Relaxed structures: VO2

Shear strain was applied to VO2 between [001] and [110]. The strain is the decrease of the right angle between them, in hundredths of a radian. Only the atoms relaxed in the strained cells.

VO2 (P42/mnm), +0.75% shear strain between [001] and [110], spin-polarized, relaxed in PBE (VASP):
{"group": "C2/m", "cell": {"a": 6.489, "b": 6.489, "c": 2.843, "beta": 90.43}, "sites": [["O", "4g", 0, 0.2001, 0], ["O", "4i", 0.2001, 0.5, 0.5013], ["V", "2b", 0, 0.5, 0], ["V", "2c", 0, 0, 0.5]]}

VO2 (P42/mnm), +1.5% shear strain between [001] and [110], spin-polarized, relaxed in PBE (VASP):
{"group": "C2/m", "cell": {"a": 6.49, "b": 6.489, "c": 2.843, "beta": 90.86}, "sites": [["O", "4g", 0, 0.2001, 0], ["O", "4i", 0.2001, 0.5, 0.5028], ["V", "2b", 0, 0.5, 0], ["V", "2c", 0, 0, 0.5]]}

VO2 (P42/mnm), +2.25% shear strain between [001] and [110], spin-polarized, relaxed in PBE (VASP):
{"group": "C2/m", "cell": {"a": 6.49, "b": 6.489, "c": 2.843, "beta": 91.29}, "sites": [["O", "4g", 0, 0.2001, 0], ["O", "4i", 0.2001, 0.5, 0.5043], ["V", "2b", 0, 0.5, 0], ["V", "2c", 0, 0, 0.5]]}
